Trigonal MnNiTi2O6 from first principles

The starting structure is Materials Project mp-1217119.

VASP relaxed the atoms and the lattice in PBE+U, with PBE PAW potentials (O, Ti_pv, Mn_pv, Ni_pv), a 520 eV cutoff, Gaussian smearing of 0.05 eV, U = 3.9 eV on Mn d, U = 6.2 eV on Ni d and 5×5×5 k-points along the computed cell's own vectors. r2SCAN was run once at that geometry, with no U, from the same starting spins. The spins are collinear and spin–orbit coupling is left out, so no moment has an orbital part. An atom's moment is the part within a sphere round it, so the atoms' moments needn't add up to the cell's. In a test, such moments on V to Ni lay typically 0.2 to 0.4 μB from measured ordered moments. In a test, a search of spin orders like the one below ended with antiparallel spins for three in four known antiferromagnets, and with parallel ones for seven in eight ferromagnets.

Computing times, on virtual CPUs of a shared server
Method | k-points | Work | Runs | Total CPU time
PBE+U (VASP) | 5×5×5 | 1 cell of 20 atoms, relaxed | 7 | 1.7 h
r2SCAN (VASP) | 5×5×5 | 1 cell of 20 atoms, fixed geometry | 1 | 63 min
A total includes any relaxation, mostly from another method's geometry, and further runs for band edges, spin states, other properties or references, whose cells and meshes can differ.

The PBE+U formation energy is against the pure elements, each relaxed by the same method but with no U on Mn or Ni. It includes the fitted corrections of Wang et al. (2021) that the Materials Project uses: −0.687 eV for each O, −1.668 eV for each Mn and −2.541 eV for each Ni. In a test on known compounds, such values lay typically 0.05 eV per atom from measured enthalpies, and over 0.18 in one case of ten. It doesn't show whether the crystal is stable against other compounds.

The crystal is trigonal (R3). Its 20-atom cell in JSON:
{"lattice_angstrom": [[5.1333, 0.0, 0.0], [-2.5667, 4.4456, 0.0], [2.5667, -1.4819, 9.4546]], "species": ["O", "O", "O", "O", "O", "O", "O", "O", "O", "O", "O", "O", "Ti", "Ti", "Ti", "Ti", "Mn", "Mn", "Ni", "Ni"], "fractional": [[0.0936, 0.657, 0.8703], [0.343, 0.3069, 0.8703], [0.6931, 0.9064, 0.8703], [0.426, 0.8635, 0.6339], [0.1365, 0.1964, 0.6339], [0.8036, 0.574, 0.6339], [0.5936, 0.157, 0.3703], [0.843, 0.8069, 0.3703], [0.1931, 0.4064, 0.3703], [0.926, 0.3635, 0.1339], [0.6365, 0.6964, 0.1339], [0.3036, 0.074, 0.1339], [0.928, 0.072, 0.216], [0.5728, 0.4272, 0.2815], [0.428, 0.572, 0.716], [0.0728, 0.9272, 0.7815], [0.6788, 0.3212, 0.9636], [0.1788, 0.8212, 0.4636], [0.8243, 0.1757, 0.5272], [0.3243, 0.6757, 0.0272]]}

Spin moments in μB, in the same order of atoms:
PBE+U: 0.03 0.03 0.03 −0.02 −0.02 −0.02 −0.03 −0.03 −0.03 0.02 0.02 0.02 0.06 −0.09 −0.06 0.09 4.58 −4.58 −1.79 1.79
r2SCAN: 0.05 0.05 0.05 −0.05 −0.05 −0.05 −0.05 −0.05 −0.05 0.05 0.05 0.05 0.07 −0.12 −0.07 0.12 4.47 −4.47 −1.68 1.68

Net spin moment of the 20-atom cell: PBE+U gives 0.00 μB, r2SCAN gives 0.00 μB
Formation energy: PBE+U gives −2.779 eV/atom
Volume: PBE+U gives 10.79 Å³ per atom

In PBE+U the state given has antiparallel spins that cancel, and a gap at the computed k-points. Its spins started with sizes of 5 μB on Mn and 3 μB on Ni. The cell was doubled to hold this order. The crystal was first relaxed from a start with parallel spins, and two other patterns of signs were then tried at that geometry. The lower lay 4 meV per atom of Mn or Ni below the first state, so it was relaxed in its turn and is the one given. The first had parallel spins, with a net moment of 14.00 μB for this cell. So small a difference leaves the true order open. The relaxation kept the symmetry of the atoms and their starting spins. Any distortions of under 0.02 Å were then averaged out.